Relaxed structures: ThBrCl

In ThBrCl, one Br atom in 8 was replaced by S, Se or I. All runs used one cell of 24 atoms, in which the atoms and the lattice relaxed.

ThBrCl (P21/m), relaxed in rVV10:
{"group": "P2_1/m", "cell": {"a": 6.377, "b": 3.687, "c": 7.289, "beta": 91.18}, "sites": [["Br", "2e", 0.4075, 0.25, 0.7003], ["Cl", "2e", 0.0882, 0.25, 0.2787], ["Th", "2e", 0.2472, 0.75, 0.0019]]}

ThBrCl (P21/m), relaxed in r2SCAN+D4+SOC:
{"group": "P2_1/m", "cell": {"a": 6.294, "b": 3.641, "c": 7.417, "beta": 91.15}, "sites": [["Br", "2e", 0.4086, 0.25, 0.7085], ["Cl", "2e", 0.0889, 0.25, 0.2707], ["Th", "2e", 0.2471, 0.75, 0.0011]]}

ThBrCl (P21/m), relaxed in HSE06+D3(BJ):
{"group": "P2_1/m", "cell": {"a": 6.205, "b": 3.59, "c": 7.133, "beta": 90.95}, "sites": [["Br", "2e", 0.4087, 0.25, 0.7011], ["Cl", "2e", 0.087, 0.25, 0.28], ["Th", "2e", 0.2465, 0.75, 0.002]]}

S substituting for Br in ThBrCl (P21/m), 1 in 8, relaxed in r2SCAN+D3(BJ):
24
Lattice="6.1686 0 7.323 -6.3492 7.4185 -0.0764 -6.3492 -7.4185 -0.0764" pbc="T T T"
Th -4.928 -4.637 -0.056
Th -7.948 -2.86 -0.095
Th -11.108 -0.943 -0.108
Th -7.893 0.696 -0.072
Th -7.893 4.868 -0.072
Th -4.759 -0.911 -0.031
Th -1.599 1.005 -0.019
Th -4.685 2.782 0.001
S -8.939 2.782 1.337
Cl -5.84 -2.798 1.931
Cl -5.86 0.936 1.949
Cl -5.86 4.628 1.949
Cl 0.509 0.944 2.008
Br -9.006 -0.981 2.087
Br -2.657 -0.873 2.164
Br -2.642 2.782 2.187
Br -3.901 -2.81 5.057
Br -3.843 0.951 5.117
Br 2.449 0.955 5.134
Br -3.843 4.613 5.117
Cl -0.735 -4.637 5.189
Cl -0.651 -1.018 5.244
Cl -7 -0.837 5.167
Cl -0.752 2.782 5.489

S substituting for Br in ThBrCl (P21/m), 1 in 8, relaxed in rVV10:
24
Lattice="6.2643 0 7.2418 -6.443 7.4733 -0.0795 -6.443 -7.4733 -0.0795" pbc="T T T"
Th -11.273 -0.937 -0.107
Th -7.978 0.796 -0.069
Th -7.978 4.808 -0.069
Th -4.988 -4.671 -0.031
Th -4.83 -0.932 -0.028
Th -4.812 2.802 -0.017
S -2.694 -4.671 1.517
Cl -5.956 -2.809 1.954
Cl -5.928 0.928 1.977
Cl 0.487 0.941 2.034
Cl -5.928 4.677 1.977
Br -9.128 -0.963 2.092
Br -2.685 -0.906 2.171
Br -2.697 2.802 2.174
Br -3.947 -2.821 4.944
Br -3.894 0.968 5.022
Br 2.496 0.952 5.024
Br -3.894 4.637 5.022
Cl -0.741 -4.671 5.094
Cl -7.09 -0.869 5.071
Cl -0.647 -1 5.15
Cl -0.728 2.802 5.265
Th -1.8 -2.847 7.131
Th 4.643 0.979 7.211

S substituting for Br in ThBrCl (P21/m), 1 in 8, relaxed in r2SCAN+D4+SOC:
24
Lattice="6.1719 0 7.3815 -6.3584 7.428 -0.0721 -6.3584 -7.428 -0.0721" pbc="T T T"
Th -4.929 -4.643 -0.055
Th -7.959 -2.862 -0.087
Th -11.126 -0.939 -0.101
Th -7.905 0.697 -0.068
Th -7.905 4.874 -0.068
Th -4.768 -0.918 -0.029
Th -1.601 1.005 -0.015
Th -4.693 2.786 0.004
S -8.949 2.786 1.337
Cl -5.845 -2.804 1.935
Cl -5.866 0.937 1.952
Cl 0.513 0.947 2.008
Cl -5.866 4.634 1.952
Br -9.02 -0.98 2.096
Br -2.661 -0.877 2.168
Br -2.649 2.786 2.193
Br -3.913 -2.81 5.124
Cl -7.021 -0.837 5.235
Br -3.852 0.953 5.178
Br 2.446 0.953 5.196
Br -3.852 4.618 5.178
Cl -0.743 -4.643 5.257
Cl -0.662 -1.02 5.307
Cl -0.76 2.786 5.552

S substituting for Br in ThBrCl (P21/m), 1 in 8, relaxed in HSE06+D3(BJ):
24
Lattice="6.0955 0 7.108 -6.2555 7.301 -0.0897 -6.2555 -7.301 -0.0897" pbc="T T T"
Th -10.951 -0.911 -0.13
Th -7.778 0.743 -0.09
Th -7.778 4.733 -0.09
Th -4.819 -4.563 -0.041
Th -4.695 -0.914 -0.041
Th -4.65 2.738 -0.023
S -2.571 -4.563 1.524
Cl -5.772 -2.75 1.914
Cl -5.771 0.915 1.92
Cl -5.771 4.561 1.92
Br -8.871 -0.961 2.027
Cl 0.483 0.925 2.003
Br -2.615 -0.864 2.117
Br -2.609 2.738 2.13
Br -3.814 -2.762 4.844
Cl -6.875 -0.841 4.94
Br -3.775 0.939 4.899
Br 2.441 0.937 4.934
Br -3.775 4.536 4.899
Cl -0.693 -4.563 4.983
Cl -0.62 -0.984 5.03
Cl -0.71 2.738 5.192
Th -1.722 -2.801 6.988
Th 4.533 0.976 7.077

Se substituting for Br in ThBrCl (P21/m), 1 in 8, relaxed in r2SCAN+D3(BJ):
24
Lattice="6.1797 0 7.3156 -6.3575 7.4358 -0.0791 -6.3575 -7.4358 -0.0791" pbc="T T T"
Th -11.123 -0.95 -0.123
Th -7.895 0.69 -0.075
Th -7.895 4.887 -0.075
Th -4.766 -0.909 -0.044
Th -4.693 2.788 -0.01
Se -2.603 -4.647 1.63
Cl -5.861 -2.798 1.911
Cl -5.849 0.926 1.938
Cl -5.849 4.651 1.938
Cl 0.497 0.939 1.99
Br -9.017 -1.002 2.068
Br -2.66 -0.857 2.148
Br -2.645 2.788 2.169
Br -3.908 -2.816 5.034
Cl -7.006 -0.84 5.143
Br -3.84 0.957 5.109
Br 2.45 0.957 5.114
Br -3.84 4.62 5.109
Cl -0.731 -4.647 5.162
Cl -0.648 -1.019 5.222
Cl -0.758 2.788 5.486
Th -1.779 -2.868 7.199
Th 1.235 -4.647 7.252
Th 4.578 1.01 7.278

Se substituting for Br in ThBrCl (P21/m), 1 in 8, relaxed in rVV10:
24
Lattice="6.2654 0 7.2471 -6.4457 7.472 -0.0783 -6.4457 -7.472 -0.0783" pbc="T T T"
Th -11.286 -0.935 -0.117
Th -7.986 0.812 -0.071
Th -7.986 4.792 -0.071
Th -4.973 -4.67 -0.026
Th -4.84 -0.933 -0.038
Th -4.819 2.802 -0.03
Se -2.696 -4.67 1.791
Cl -5.971 -2.8 1.944
Cl -5.917 0.921 1.964
Cl 0.475 0.932 2.023
Cl -5.917 4.683 1.964
Br -9.135 -0.977 2.074
Br -2.69 -0.891 2.152
Br -2.697 2.802 2.154
Br -3.951 -2.815 4.944
Br 2.495 0.947 5.022
Br -3.9 0.966 5.019
Br -3.9 4.638 5.019
Cl -0.73 -4.67 5.095
Cl -0.654 -0.991 5.142
Cl -7.1 -0.877 5.063
Cl -0.726 2.802 5.253
Th -1.794 -2.842 7.121
Th 4.652 0.974 7.2

Se substituting for Br in ThBrCl (P21/m), 1 in 8, relaxed in r2SCAN+D4+SOC:
24
Lattice="6.1837 0 7.3765 -6.3658 7.4421 -0.0762 -6.3658 -7.4421 -0.0762" pbc="T T T"
Th -11.14 -0.945 -0.119
Th -7.907 0.694 -0.072
Th -7.907 4.887 -0.072
Th -4.774 -0.915 -0.043
Th -4.701 2.791 -0.009
Se -2.605 -4.651 1.634
Cl -5.866 -2.802 1.915
Cl -5.856 0.926 1.938
Cl -5.856 4.655 1.938
Cl 0.5 0.941 1.991
Br -9.031 -1 2.075
Br -2.665 -0.861 2.151
Br -2.652 2.791 2.172
Br -3.916 -2.816 5.102
Cl -0.736 -4.651 5.232
Cl -7.023 -0.842 5.21
Br -3.848 0.957 5.169
Br 2.45 0.955 5.178
Br -3.848 4.624 5.169
Cl -0.657 -1.019 5.287
Cl -0.762 2.791 5.547
Th 1.24 -4.651 7.314
Th -1.784 -2.867 7.266
Th 4.582 1.007 7.343

Se substituting for Br in ThBrCl (P21/m), 1 in 8, relaxed in HSE06+D3(BJ):
24
Lattice="6.1081 0 7.1123 -6.2755 7.2419 -0.0839 -6.2755 -7.2419 -0.0839" pbc="T T T"
Th -11.012 -0.899 -0.128
Th -7.775 0.832 -0.083
Th -7.775 4.599 -0.083
Th -4.817 -4.526 -0.021
Th -4.736 -0.911 -0.044
Th -4.716 2.716 -0.045
Se -2.639 -4.526 1.838
Cl -5.816 -2.713 1.919
Cl -5.767 0.899 1.925
Cl -5.767 4.532 1.925
Br -8.904 -0.936 2.003
Cl 0.459 0.902 2.003
Br -2.629 -0.874 2.087
Br -2.634 2.716 2.085
Br -3.822 -2.722 4.858
Cl -6.908 -0.865 4.942
Br -3.791 0.932 4.91
Br 2.453 0.912 4.942
Br -3.791 4.5 4.91
Cl -0.687 -4.526 4.999
Cl -0.633 -0.946 5.026
Cl -0.674 2.716 5.091
Th -1.711 -2.741 6.983
Th 4.565 0.93 7.067

I substituting for Br in ThBrCl (P21/m), 1 in 8, relaxed in r2SCAN+D3(BJ):
24
Lattice="6.07 0 7.489 -6.3041 7.2999 -0.0298 -6.3041 -7.2999 -0.0298" pbc="T T T"
Th -11.052 -0.906 -0.052
Th -4.761 -4.562 -0.022
Th -4.748 -0.919 -0.022
Th -4.746 2.737 -0.018
Cl -5.816 -2.73 1.969
Cl -5.771 0.894 1.968
Cl 0.489 0.905 1.999
Cl -5.771 4.581 1.968
Br -8.934 -0.942 2.108
Br -2.63 -0.883 2.137
Br -2.633 2.737 2.145
I -2.62 -4.562 2.341
Br -3.924 -2.724 5.281
Br -3.902 0.918 5.274
Br 2.38 0.9 5.31
Br -3.902 4.557 5.274
Cl -0.739 -4.562 5.444
Cl -7.046 -0.896 5.405
Cl -0.742 -0.929 5.434
Cl -0.745 2.737 5.448
Th -1.795 -2.743 7.435
Th -1.78 0.894 7.432
Th -1.78 4.581 7.432
Th 4.509 0.918 7.465

I substituting for Br in ThBrCl (P21/m), 1 in 8, relaxed in rVV10:
24
Lattice="6.1523 0 7.4162 -6.3924 7.3994 -0.0272 -6.3924 -7.3994 -0.0272" pbc="T T T"
Th -4.821 -4.625 -0.019
Th -11.205 -0.915 -0.041
Th -4.812 -0.935 -0.014
Th -4.812 2.775 -0.011
Cl -5.897 -2.77 1.995
Cl -5.856 0.906 1.991
Cl 0.495 0.92 2.022
Cl -5.856 4.643 1.991
Br -9.054 -0.952 2.139
Br -2.661 -0.898 2.166
Br -2.668 2.775 2.175
I -2.648 -4.625 2.358
Br -3.989 -2.757 5.19
Br -3.965 0.93 5.175
Br 2.403 0.907 5.217
Br -3.965 4.62 5.175
Cl -7.145 -0.905 5.315
Cl -0.752 -0.945 5.343
Cl -0.747 -4.625 5.36
Cl -0.753 2.775 5.351
Th -1.825 -2.779 7.365
Th -1.81 0.908 7.352
Th 4.567 0.929 7.393
Th -1.81 4.642 7.352

I substituting for Br in ThBrCl (P21/m), 1 in 8, relaxed in r2SCAN+D4+SOC:
24
Lattice="6.07 0 7.5511 -6.3127 7.3103 -0.0231 -6.3127 -7.3103 -0.0231" pbc="T T T"
Th -4.766 -4.569 -0.017
Th -4.752 2.741 -0.015
Cl -5.821 -2.733 1.972
Cl -5.774 0.896 1.972
Cl 0.492 0.905 1.996
Cl -5.774 4.587 1.972
Br -8.945 -0.945 2.119
Br -2.633 -0.882 2.142
Br -2.636 2.741 2.147
I -2.624 -4.569 2.353
Br -3.937 -2.73 5.349
Br -3.916 0.92 5.346
Br -3.916 4.563 5.346
Br 2.375 0.902 5.372
Cl -0.752 -4.569 5.514
Cl -7.068 -0.9 5.483
Cl -0.755 -0.928 5.506
Cl -0.759 2.741 5.521
Th -1.807 -2.746 7.505
Th -4.996 -0.908 7.509
Th 1.317 -0.92 7.532
Th -1.792 0.896 7.506
Th 4.506 0.919 7.528
Th -1.792 4.587 7.506

I substituting for Br in ThBrCl (P21/m), 1 in 8, relaxed in HSE06+D3(BJ):
24
Lattice="6.0086 0 7.2605 -6.2222 7.205 -0.0436 -6.2222 -7.205 -0.0436" pbc="T T T"
Th -10.912 -0.891 -0.068
Th -4.702 -4.503 -0.029
Th -4.69 -0.91 -0.025
Th -4.689 2.702 -0.023
Cl -5.746 -2.697 1.949
Cl -5.707 0.884 1.944
Cl -5.707 4.52 1.944
Cl 0.476 0.896 1.992
Br -8.817 -0.925 2.063
Br -2.595 -0.876 2.107
Br -2.6 2.702 2.114
I -2.584 -4.503 2.29
Br -3.836 0.905 5.049
Br -3.836 4.498 5.049
Br -3.857 -2.685 5.061
Br 2.365 0.884 5.105
Cl -0.702 -4.503 5.216
Cl -6.927 -0.881 5.158
Cl -0.705 -0.92 5.202
Cl -0.706 2.702 5.211
Th -1.751 -2.707 7.187
Th -1.736 0.882 7.177
Th 4.471 0.905 7.231
Th -1.736 4.521 7.177
